Relaxed structures: TaNb4N5

Films of TaNb4N5 with (001) faces were cut to different thicknesses. Each has the bulk's composition, and bare surfaces. The in-plane lattice was held at the bulk's, and all atoms relaxed.

The (001) surface of TaNb4N5 (I4/m), 4.3 Å film, relaxed in PBEsol (VASP):
20
Lattice="6.9609 0 0 0 6.9609 0 0 0 15.1743" pbc="T T F"
N 4.935 0.744 6.34
N 0.744 2.026 6.34
N 6.217 4.935 6.34
N 2.026 6.217 6.34
Ta 0 0 6.575
N 3.48 3.48 6.584
Nb 2.826 1.314 6.651
Nb 5.647 2.826 6.651
Nb 1.314 4.135 6.651
Nb 4.135 5.647 6.651
Nb 4.794 0.654 8.524
Nb 0.654 2.167 8.524
Nb 6.307 4.794 8.524
Nb 2.167 6.307 8.524
N 0 0 8.59
Ta 3.48 3.48 8.6
N 2.737 1.454 8.834
N 5.507 2.737 8.834
N 1.454 4.224 8.834
N 4.224 5.507 8.834

The (001) surface of TaNb4N5 (I4/m), 6.5 Å film, relaxed in PBEsol (VASP):
30
Lattice="6.9609 0 0 0 6.9609 0 0 0 17.3486" pbc="T T F"
N 4.935 0.735 6.376
N 0.735 2.026 6.376
N 6.226 4.935 6.376
N 2.026 6.226 6.376
N 3.48 3.48 6.469
Ta 0 0 6.629
Nb 2.825 1.307 6.592
Nb 5.654 2.825 6.592
Nb 1.307 4.135 6.592
Nb 4.135 5.654 6.592
N 0 0 8.674
Nb 4.757 0.655 8.674
N 2.714 1.492 8.674
Nb 0.655 2.203 8.674
N 5.469 2.714 8.674
Ta 3.48 3.48 8.674
N 1.492 4.247 8.674
Nb 6.306 4.757 8.674
N 4.247 5.469 8.674
Nb 2.203 6.306 8.674
Ta 0 0 10.72
Nb 2.825 1.307 10.756
Nb 5.654 2.825 10.756
Nb 1.307 4.135 10.756
Nb 4.135 5.654 10.756
N 3.48 3.48 10.879
N 4.935 0.735 10.972
N 0.735 2.026 10.972
N 6.226 4.935 10.972
N 2.026 6.226 10.972

The (001) surface of TaNb4N5 (I4/m), 8.7 Å film, relaxed in PBEsol (VASP):
40
Lattice="6.9609 0 0 0 6.9609 0 0 0 19.5229" pbc="T T F"
N 4.932 0.729 6.296
N 0.729 2.029 6.296
N 6.232 4.932 6.296
N 2.029 6.232 6.296
N 3.48 3.48 6.484
Ta 0 0 6.587
Nb 2.821 1.324 6.624
Nb 5.637 2.821 6.624
Nb 1.324 4.14 6.624
Nb 4.14 5.637 6.624
N 0 0 8.626
Nb 4.779 0.643 8.56
Nb 0.643 2.182 8.56
Ta 3.48 3.48 8.618
Nb 6.318 4.779 8.56
Nb 2.182 6.318 8.56
N 2.722 1.47 8.729
N 5.49 2.722 8.729
N 1.47 4.239 8.729
N 4.239 5.49 8.729
N 4.951 0.758 10.794
N 0.758 2.01 10.794
N 6.203 4.951 10.794
N 2.01 6.203 10.794
Ta 0 0 10.905
N 3.48 3.48 10.897
Nb 2.838 1.298 10.963
Nb 5.663 2.838 10.963
Nb 1.298 4.123 10.963
Nb 4.123 5.663 10.963
Nb 4.805 0.66 12.898
Nb 0.66 2.156 12.898
Ta 3.48 3.48 12.936
Nb 6.301 4.805 12.898
Nb 2.156 6.301 12.898
N 0 0 13.039
N 2.751 1.452 13.227
N 5.509 2.751 13.227
N 1.452 4.21 13.227
N 4.21 5.509 13.227
